Relaxed structures: ZrTiV2Si4

In ZrTiV2Si4, every V atom was replaced by Nb, Mo or Ta. Each began in the structure of ZrTiV2Si4, and the atoms and the lattice relaxed within its symmetry.

ZrTiV2Si4 (Pmm2), unstable to distortion according to a learned potential, relaxed in PBE:
{"group": "Pmm2", "cell": {"a": 3.555, "b": 7.275, "c": 4.675}, "sites": [["Si", "2g", 0, 0.2474, 0.4948], ["Si", "2h", 0.5, 0.2679, 0.1186], ["Ti", "1d", 0.5, 0.5, 0.623], ["V", "1b", 0, 0.5, 0.1077], ["V", "1c", 0.5, 0, 0.4778], ["Zr", "1a", 0, 0, 0.9707]]}

ZrTiNb2Si4 (Pmm2), unstable to distortion according to a learned potential, relaxed in r2SCAN:
{"group": "Pmm2", "cell": {"a": 3.643, "b": 7.542, "c": 4.684}, "sites": [["Nb", "1b", 0, 0.5, 0.049], ["Nb", "1c", 0.5, 0, 0.5254], ["Si", "2g", 0, 0.2586, 0.5324], ["Si", "2h", 0.5, 0.2576, 0.0951], ["Ti", "1d", 0.5, 0.5, 0.5579], ["Zr", "1a", 0, 0, 0.0186]]}

ZrTiNb2Si4 (Pmm2), unstable to distortion according to a learned potential, relaxed in PBE:
{"group": "Pmm2", "cell": {"a": 3.663, "b": 7.568, "c": 4.671}, "sites": [["Nb", "1b", 0, 0.5, 0.0445], ["Nb", "1c", 0.5, 0, 0.5362], ["Si", "2g", 0, 0.2586, 0.5469], ["Si", "2h", 0.5, 0.2571, 0.0745], ["Ti", "1d", 0.5, 0.5, 0.5491], ["Zr", "1a", 0, 0, 0.0334]]}

ZrTiMo2Si4 (Pmm2), unstable to distortion according to a learned potential, relaxed in r2SCAN:
{"group": "Pmm2", "cell": {"a": 3.533, "b": 7.273, "c": 4.884}, "sites": [["Mo", "1b", 0, 0.5, 0.0932], ["Mo", "1c", 0.5, 0, 0.4898], ["Si", "2g", 0, 0.2554, 0.4951], ["Si", "2h", 0.5, 0.2594, 0.1263], ["Ti", "1d", 0.5, 0.5, 0.6052], ["Zr", "1a", 0, 0, 0.975]]}

ZrTiMo2Si4 (Pmm2), unstable to distortion according to a learned potential, relaxed in PBE:
{"group": "Pmm2", "cell": {"a": 3.549, "b": 7.334, "c": 4.849}, "sites": [["Mo", "1b", 0, 0.5, 0.0875], ["Mo", "1c", 0.5, 0, 0.4926], ["Si", "2g", 0, 0.2556, 0.5022], ["Si", "2h", 0.5, 0.2591, 0.1205], ["Ti", "1d", 0.5, 0.5, 0.6024], ["Zr", "1a", 0, 0, 0.978]]}

ZrTiTa2Si4 (Pmm2), unstable to distortion according to a learned potential, relaxed in r2SCAN:
{"group": "Pmm2", "cell": {"a": 3.637, "b": 7.517, "c": 4.678}, "sites": [["Si", "2g", 0, 0.2583, 0.5397], ["Si", "2h", 0.5, 0.2577, 0.0916], ["Ta", "1b", 0, 0.5, 0.0455], ["Ta", "1c", 0.5, 0, 0.525], ["Ti", "1d", 0.5, 0.5, 0.5529], ["Zr", "1a", 0, 0, 0.0201]]}

ZrTiTa2Si4 (Pmm2), unstable to distortion according to a learned potential, relaxed in PBE:
{"group": "Pmm2", "cell": {"a": 3.657, "b": 7.55, "c": 4.684}, "sites": [["Si", "2g", 0, 0.2582, 0.5497], ["Si", "2h", 0.5, 0.2571, 0.0791], ["Ta", "1b", 0, 0.5, 0.0414], ["Ta", "1c", 0.5, 0, 0.5318], ["Ti", "1d", 0.5, 0.5, 0.5461], ["Zr", "1a", 0, 0, 0.0292]]}

ZrTiTa2Si4 (Pmm2), held on the lattice of ZrTiV2Si4, relaxed in r2SCAN:
{"group": "Pmm2", "cell": {"a": 3.536, "b": 7.258, "c": 4.666}, "sites": [["Si", "2g", 0, 0.259, 0.5313], ["Si", "2h", 0.5, 0.257, 0.0986], ["Ta", "1b", 0, 0.5, 0.0469], ["Ta", "1c", 0.5, 0, 0.5246], ["Ti", "1d", 0.5, 0.5, 0.5594], ["Zr", "1a", 0, 0, 0.0153]]}

ZrTiTa2Si4 (Pmm2), held on the lattice of ZrTiV2Si4, relaxed in PBE:
{"group": "Pmm2", "cell": {"a": 3.555, "b": 7.275, "c": 4.675}, "sites": [["Si", "2g", 0, 0.2591, 0.5432], ["Si", "2h", 0.5, 0.2564, 0.0876], ["Ta", "1b", 0, 0.5, 0.0413], ["Ta", "1c", 0.5, 0, 0.5296], ["Ti", "1d", 0.5, 0.5, 0.5505], ["Zr", "1a", 0, 0, 0.0231]]}
